Relaxed structures: YAgS2

In YAgS2, a fraction x of the S atoms was replaced by Se. Every composition used one cell of 8 atoms with 4 of these sites, and the atoms and the lattice relaxed.

YAgS2 (C2/m), relaxed in LDA (CP2K):
{"group": "C2/m", "cell": {"a": 14.408, "b": 3.96, "c": 6.768, "beta": 117.13}, "sites": [["Ag", "4i", 0.0531, 0, 0.2424], ["S", "4i", 0.1357, 0.5, 0.4833], ["S", "4i", 0.1378, 0, 0.9689], ["Y", "4i", 0.2454, 0.5, 0.2491]]}

Y2Ag2SeS3 (Cm), relaxed in PBEsol (our DFT code):
{"group": "Cm", "cell": {"a": 14.878, "b": 4.015, "c": 6.939, "beta": 117.14}, "sites": [["Ag", "2a", 0.0606, 0, 0.8862], ["Ag", "2a", 0.4483, 0.5, 0.141], ["S", "2a", 0.137, 0, 0.3077], ["S", "2a", 0.1371, 0.5, 0.7966], ["S", "2a", 0.3576, 0, 0.1917], ["Se", "2a", 0.3666, 0.5, 0.6888], ["Y", "2a", 0.2433, 0.5, 0.2352], ["Y", "2a", 0.2495, 0, 0.7528]]}

Y2Ag2SeS3 (Cm), relaxed in r2SCAN (our DFT code):
{"group": "Cm", "cell": {"a": 15.27, "b": 4.051, "c": 7.047, "beta": 117.16}, "sites": [["Ag", "2a", 0.0527, 0, 0.8739], ["Ag", "2a", 0.4572, 0.5, 0.1617], ["S", "2a", 0.1386, 0.5, 0.8018], ["S", "2a", 0.1408, 0, 0.3049], ["S", "2a", 0.3556, 0, 0.1832], ["Se", "2a", 0.3626, 0.5, 0.6901], ["Y", "2a", 0.2458, 0, 0.746], ["Y", "2a", 0.2466, 0.5, 0.2383]]}

Y2Ag2SeS3 (Cm), relaxed in LDA (CP2K):
{"group": "Cm", "cell": {"a": 14.682, "b": 3.978, "c": 6.833, "beta": 116.9}, "sites": [["Ag", "2a", 0.062, 0, 0.8879], ["Ag", "2a", 0.4467, 0.5, 0.1376], ["S", "2a", 0.1363, 0, 0.311], ["S", "2a", 0.1366, 0.5, 0.7927], ["S", "2a", 0.3581, 0, 0.196], ["Se", "2a", 0.3675, 0.5, 0.6859], ["Y", "2a", 0.2414, 0.5, 0.2332], ["Y", "2a", 0.2514, 0, 0.7557]]}

YAgSeS (Cm), relaxed in PBEsol (our DFT code):
{"group": "Cm", "cell": {"a": 14.974, "b": 4.068, "c": 6.974, "beta": 117.68}, "sites": [["Ag", "2a", 0.0601, 0, 0.2206], ["Ag", "2a", 0.4495, 0.5, 0.7474], ["S", "2a", 0.1396, 0, 0.9703], ["S", "2a", 0.3582, 0, 0.5237], ["Se", "2a", 0.1274, 0.5, 0.4844], ["Se", "2a", 0.3669, 0.5, 0.0452], ["Y", "2a", 0.2434, 0.5, 0.253], ["Y", "2a", 0.2548, 0, 0.7555]]}

YAgSeS (Cm), relaxed in r2SCAN (our DFT code):
{"group": "Cm", "cell": {"a": 15.356, "b": 4.099, "c": 7.103, "beta": 117.4}, "sites": [["Ag", "2a", 0.0507, 0, 0.8928], ["Ag", "2a", 0.4609, 0.5, 0.1841], ["S", "2a", 0.1434, 0, 0.3042], ["S", "2a", 0.3557, 0, 0.1783], ["Se", "2a", 0.1298, 0.5, 0.7796], ["Se", "2a", 0.3622, 0.5, 0.6834], ["Y", "2a", 0.2469, 0.5, 0.2345], ["Y", "2a", 0.2505, 0, 0.743]]}

YAgSeS (Cm), relaxed in LDA (CP2K):
{"group": "Cm", "cell": {"a": 14.799, "b": 4.028, "c": 6.874, "beta": 117.66}, "sites": [["Ag", "2a", 0.0616, 0, 0.9014], ["Ag", "2a", 0.448, 0.5, 0.1482], ["S", "2a", 0.1391, 0, 0.3119], ["S", "2a", 0.3589, 0, 0.1975], ["Se", "2a", 0.1264, 0.5, 0.7653], ["Se", "2a", 0.3676, 0.5, 0.6863], ["Y", "2a", 0.2419, 0.5, 0.232], ["Y", "2a", 0.2565, 0, 0.7573]]}

Y2Ag2Se3S (Cm), relaxed in PBEsol (our DFT code):
{"group": "Cm", "cell": {"a": 14.885, "b": 4.13, "c": 7.002, "beta": 116.73}, "sites": [["Ag", "2a", 0.0492, 0, 0.2366], ["Ag", "2a", 0.4408, 0.5, 0.7684], ["S", "2a", 0.3606, 0.5, 0.0271], ["Se", "2a", 0.1339, 0.5, 0.4859], ["Se", "2a", 0.1355, 0, 0.9632], ["Se", "2a", 0.3725, 0, 0.5141], ["Y", "2a", 0.246, 0.5, 0.2472], ["Y", "2a", 0.2616, 0, 0.7574]]}

Y2Ag2Se3S (Cm), relaxed in LDA (CP2K):
{"group": "Cm", "cell": {"a": 14.725, "b": 4.086, "c": 6.913, "beta": 116.74}, "sites": [["Ag", "2a", 0.0502, 0, 0.2357], ["Ag", "2a", 0.4397, 0.5, 0.768], ["S", "2a", 0.3608, 0.5, 0.0305], ["Se", "2a", 0.1329, 0.5, 0.4887], ["Se", "2a", 0.1352, 0, 0.9602], ["Se", "2a", 0.3736, 0, 0.5116], ["Y", "2a", 0.2447, 0.5, 0.2476], ["Y", "2a", 0.2629, 0, 0.7578]]}

YAgSe2 (C2/m), relaxed in HSE06 (our DFT code):
{"group": "C2/m", "cell": {"a": 15.591, "b": 4.192, "c": 7.215, "beta": 116.43}, "sites": [["Ag", "4i", 0.0486, 0, 0.2362], ["Se", "4i", 0.1379, 0.5, 0.4822], ["Se", "4i", 0.1393, 0, 0.9737], ["Y", "4i", 0.2462, 0.5, 0.2501]]}

YAgSe2 (C2/m), relaxed in LDA (CP2K):
{"group": "C2/m", "cell": {"a": 15.081, "b": 4.108, "c": 6.984, "beta": 117.56}, "sites": [["Ag", "4i", 0.0599, 0, 0.2338], ["Se", "4i", 0.1326, 0.5, 0.4875], ["Se", "4i", 0.134, 0, 0.9538], ["Y", "4i", 0.2401, 0.5, 0.2477]]}
